Relaxed structures: MoN

One point defect at a time was put into MoN: N vacancy; Mo vacancy (site 1 of 2); C interstitial. The perfect cell has 32 atoms. Its lattice was held, and the atoms relaxed.

A neutral N vacancy in MoN (P63/mmc), 32-atom cell, relaxed in PBE (VASP):
{"group": "P3m1", "cell": {"a": 5.719, "c": 11.414}, "sites": [["Mo", "1b", "1/3", "2/3", 0.2499], ["Mo", "1b", "1/3", "2/3", 0.4982], ["Mo", "1b", "1/3", "2/3", 0.7488], ["Mo", "1b", "1/3", "2/3", 0.9994], ["Mo", "3d", 0.3329, 0.1665, 0.0008], ["Mo", "3d", 0.3332, 0.1666, 0.7501], ["Mo", "3d", 0.3337, 0.1669, 0.2515], ["Mo", "3d", 0.3344, 0.1672, 0.5003], ["N", "1a", 0, 0, 0.1348], ["N", "1c", "2/3", "1/3", 0.6278], ["N", "1c", "2/3", "1/3", 0.8719], ["N", "3d", 0.0023, 0.5011, 0.1282], ["N", "3d", 0.1659, 0.3318, 0.6273], ["N", "3d", 0.1667, 0.3333, 0.8704], ["N", "3d", 0.5009, 0.0017, 0.3709]]}

A neutral Mo vacancy (site 1 of 2) in MoN (P63/mmc), 32-atom cell, relaxed in PBE (VASP):
{"group": "P-6m2", "cell": {"a": 5.719, "c": 11.414}, "sites": [["Mo", "1f", "2/3", "1/3", 0.5], ["Mo", "2i", "2/3", "1/3", 0.2341], ["Mo", "3j", 0.1651, 0.3301, 0], ["Mo", "3k", 0.1674, 0.3348, 0.5], ["Mo", "6n", 0.1703, 0.3406, 0.248], ["N", "2g", 0, 0, 0.3781], ["N", "2h", "1/3", "2/3", 0.1159], ["N", "6n", 0.0006, 0.5003, 0.381], ["N", "6n", 0.3316, 0.1658, 0.1248]]}

A neutral C interstitial in MoN (P63/mmc), 32-atom cell, relaxed in PBE (VASP):
{"group": "P3m1", "cell": {"a": 5.719, "c": 11.414}, "sites": [["C", "1c", "2/3", "1/3", 0.4398], ["Mo", "1a", 0, 0, 0.2513], ["Mo", "1a", 0, 0, 0.4997], ["Mo", "1a", 0, 0, 0.7533], ["Mo", "1a", 0, 0, 0.9995], ["Mo", "3d", 0.0033, 0.5016, 0.9998], ["Mo", "3d", 0.0112, 0.5056, 0.2404], ["Mo", "3d", 0.0299, 0.5149, 0.5126], ["Mo", "3d", 0.5014, 0.0028, 0.7555], ["N", "1b", "1/3", "2/3", 0.6451], ["N", "1b", "1/3", "2/3", 0.8721], ["N", "1c", "2/3", "1/3", 0.1166], ["N", "1c", "2/3", "1/3", 0.3254], ["N", "3d", 0.164, 0.328, 0.126], ["N", "3d", 0.1673, 0.3346, 0.372], ["N", "3d", 0.3306, 0.1653, 0.6348], ["N", "3d", 0.3331, 0.1665, 0.8738]]}
